Relaxed structures: CaRuO2S

In CaRuO2S, every S atom was replaced by Se or Te. Each began in the structure of CaRuO2S, and the atoms and the lattice relaxed within its symmetry.

CaRuO2Se (P4/mmm), held on the lattice of CaRuO2S, spin-polarized, relaxed in PBE (VASP):
{"group": "P4/mmm", "cell": {"a": 3.874, "c": 5.032}, "sites": [["Ca", "1d", 0.5, 0.5, 0.5], ["O", "2f", 0, 0.5, 0], ["Ru", "1a", 0, 0, 0], ["Se", "1b", 0, 0, 0.5]]}
